Crystal record: Ta5Ti2Ru7 (P4/mmm)

Ta5Ti2Ru7 was modelled from Ta5Nb2Ru7 (P4/mmm; itself made from TaRu by substitution) by replacing Nb by Ti.

Method
We optimised the atoms and lattice with plane-wave PBEsol in VASP, keeping the symmetry. For comparison we relaxed it with the machine-learned potential PET-OMat-S.

Computing times, on virtual CPUs of a shared server
Method | k-points | One run
PBEsol (VASP) | 10×10×1 | 2.1 min on 4 CPUs
r2SCAN (VASP) | 10×10×1 | 9.8 min on 4 CPUs
PET-OMat-S | n/a | under 1 s on 1 CPU
One run is the wall time to compute the 14-atom cell from scratch, at fixed geometry with those k-points, plus any analysis of its bands, orbitals and charges, which differs between methods.

The density of states is a broadened average over interpolated bands, and can be 20% or more from the value at the Fermi level itself.

Structure
The crystal is tetragonal (P4/mmm). Its primitive cell in extended XYZ format, in Å:
14
Lattice="-3.0441 0 0 0 -3.0441 0 0 0 22.814" pbc="T T T"
Ti -1.522 -1.522 16.254
Ti -1.522 -1.522 6.56
Ru 0 0 14.742
Ru 0 0 17.787
Ru 0 0 21.005
Ru 0 0 1.809
Ru 0 0 5.027
Ru 0 0 8.072
Ru 0 0 11.407
Ta -1.522 -1.522 19.436
Ta -1.522 -1.522 0
Ta -1.522 -1.522 3.378
Ta -1.522 -1.522 9.728
Ta -1.522 -1.522 13.086

Stability
At 0 K, PET-OMat-S finds it unstable, with imaginary vibration in a supercell of 56 atoms (down to 62i cm⁻¹).

Properties
Property | PBEsol | PET-OMat-S
Formation energy (eV/atom) | −0.419 | −0.433
Volume per atom (Å³) | 15.10 | 15.60
Bulk modulus (GPa) | n/a | 227
Density of states within 0.4 eV of E_F (states/eV per atom) | 0.82 | n/a

It has no band gap in PBEsol, and the states at the Fermi level are mainly Ru d and Ta d.